Relaxed structures: MnPS3

A uniaxial stress strained MnPS3 along [100]. Positive strain is tensile. Indices refer to the conventional cell of the ordered crystal (C2/m). The atoms and the rest of the lattice relaxed, so that the only stress is the imposed one.

MnPS3 (C2/m), -1.5% uniaxial strain along [100], spin-polarized, relaxed in rev-vdW-DF2 (VASP):
{"group": "C2/m", "cell": {"a": 5.904, "b": 10.449, "c": 6.688, "beta": 106.71}, "sites": [["Mn", "4g", 0, 0.3302, 0], ["P", "4i", 0.0557, 0, 0.1727], ["S", "4i", 0.2461, 0.5, 0.25], ["S", "8j", 0.2477, 0.1645, 0.2531]]}

MnPS3 (C2/m), -3% uniaxial strain along [100], spin-polarized, relaxed in rev-vdW-DF2 (VASP):
{"group": "C2/m", "cell": {"a": 5.814, "b": 10.505, "c": 6.68, "beta": 106.23}, "sites": [["Mn", "4g", 0, 0.328, 0], ["P", "4i", 0.0539, 0, 0.1726], ["S", "4i", 0.2402, 0.5, 0.2497], ["S", "8j", 0.2467, 0.1641, 0.254]]}

MnPS3 (C2/m), -4.5% uniaxial strain along [100], spin-polarized, relaxed in rev-vdW-DF2 (VASP):
{"group": "C2/m", "cell": {"a": 5.723, "b": 10.565, "c": 6.677, "beta": 105.95}, "sites": [["Mn", "4g", 0, 0.3258, 0], ["P", "4i", 0.0527, 0, 0.1725], ["S", "4i", 0.2349, 0.5, 0.2493], ["S", "8j", 0.2464, 0.1637, 0.2549]]}

MnPS3 (C2/m), -4.5% uniaxial strain along [100], other dimensions held, spin-polarized, relaxed in rev-vdW-DF2 (VASP):
{"group": "C2/m", "cell": {"a": 5.724, "b": 10.397, "c": 6.668, "beta": 106.45}, "sites": [["Mn", "4g", 0, 0.3265, 0], ["P", "4i", 0.0549, 0, 0.1734], ["S", "4i", 0.2384, 0.5, 0.2514], ["S", "8j", 0.2496, 0.3348, 0.7428]]}
